Trigonal Sn2GePb9 from first principles

Sn2GePb9 was modelled from Sn2GeSi9 (P3m1; itself made from Si by substitution) by replacing Si by Pb.

r2SCAN: meta-GGA DFT (our DFT code), gave the structure
HSE06: hybrid DFT (our DFT code), relaxed for itself
PBEsol: plane-wave DFT (our DFT code), relaxed for itself

Computing times, on virtual CPUs of a shared AMD EPYC server
Method | k-points | One run
r2SCAN (our DFT code) | 7×7×1 | 65 s on 1 CPU
PBEsol (our DFT code) | 7×7×1 | 35 s on 1 CPU
r2SCAN+rVV10 (our DFT code) | 7×7×1 | 49 s on 1 CPU
rMS-RPBEl (VASP) | 7×7×1 | not given
HSE06 (our DFT code) | 7×7×1 | 64 s on 6 CPUs
HISS (our DFT code) | 7×7×1 | 66 s on 6 CPUs
One run is the wall time to compute the 12-atom cell from scratch, at fixed geometry with those k-points, plus any analysis of its bands, orbitals and charges, which differs between methods.

A machine-learned potential finds that this structure, once disturbed, distorts and gains at least 196 meV per atom. HSE06 tends to make a metal's bands too wide and its moments too large, so a GGA is often nearer to measurement. The density of states is a broadened average over interpolated bands, and can be 20% or more from the value at the Fermi level itself.

The crystal is trigonal, P3m1 (No. 156), with a = 4.754 Å, c = 23.923 Å. Its sites are Pb 1b (1/3, 2/3, 0.0172), 1b (1/3, 2/3, 0.1431), 1c (2/3, 1/3, 0.3070), 1b (1/3, 2/3, 0.3543), 1c (2/3, 1/3, 0.5271), 1b (1/3, 2/3, 0.4799), 1c (2/3, 1/3, 0.6527), 1b (1/3, 2/3, 0.7007), 1c (2/3, 1/3, 0.9702); Ge 1b (1/3, 2/3, 0.8163); Sn 1c (2/3, 1/3, 0.1845), 1c (2/3, 1/3, 0.8470).

Formation energy (eV/atom): r2SCAN gives 0.212, HSE06 gives 0.264, PBEsol gives 0.315
Volume per atom (Å³): r2SCAN gives 39.03, HSE06 gives 38.81, PBEsol gives 38.36
Bulk modulus (GPa): HSE06 gives 33
Density of states within 0.4 eV of E_F (states/eV per atom): r2SCAN gives 0.31, HSE06 gives 0.26, PBEsol gives 0.37

It has no band gap in r2SCAN, and the states at the Fermi level are mainly Pb p. It has none in HSE06 or HISS either. Local-orbital LDA in the program CP2K disagrees on the volume per atom, giving 35.02 Å³. The machine-learned potential SevenNet-l3i5 has no result, as its cell changes shape by over a third as it relaxes.

At 0 K, r2SCAN finds no imaginary vibration at the zone centre, though PBEsol finds a vibration that is very soft or unstable. In r2SCAN it is unstable against its elements.